Hexagonal Zr4GeAlC2 from first principles

This crystal was built from Zr4GaAlC2 (P-6m2; itself made from Ti2AlC by substitution) by replacing Ga by Ge.

The geometry is from PBE (Quantum ESPRESSO, 50 Ry cutoff) under symmetry constraints. Values from the machine-learned potential SevenNet-0 follow a separate relaxation.

Computing times, on virtual CPUs of a shared server
Method | k-points | One run
PBE (Quantum ESPRESSO) | 13×13×3 | 81 s on 6 CPUs
SevenNet-0 | n/a | under 1 s on 1 CPU
One run is the wall time to compute the 8-atom cell from scratch, at fixed geometry with those k-points, plus any analysis of its bands, orbitals and charges, which differs between methods.

The density of states is a broadened average over interpolated bands, and can be 20% or more from the value at the Fermi level itself. The formation energy's elemental references include diamond-cubic C.

Property | Method and value
Formation energy (eV/atom) | PBE gives −0.793, SevenNet-0 gives −0.752
Volume per atom (Å³) | PBE gives 17.02, SevenNet-0 gives 17.26
Bulk modulus (GPa) | SevenNet-0 gives 121
Density of states at E_F (states/eV per atom) | PBE gives 0.37

It has no band gap in PBE, and the states at the Fermi level are mainly Zr d.

At 0 K, SevenNet-0 finds it unstable, with imaginary vibration in a supercell of 32 atoms (down to 59i cm⁻¹).

The crystal is hexagonal (P-6m2). Its primitive cell in POSCAR format:
Zr4GeAlC2
1.0
3.3302 0 0
-1.6651 2.884 0
0 0 14.1736
C Al Ge Zr
2 1 1 4
Direct
0.6667 0.3333 0.7557
0.6667 0.3333 0.2443
0 0 0.5
0.3333 0.6667 0
0 0 0.8452
0.3333 0.6667 0.3334
0.3333 0.6667 0.6666
0 0 0.1548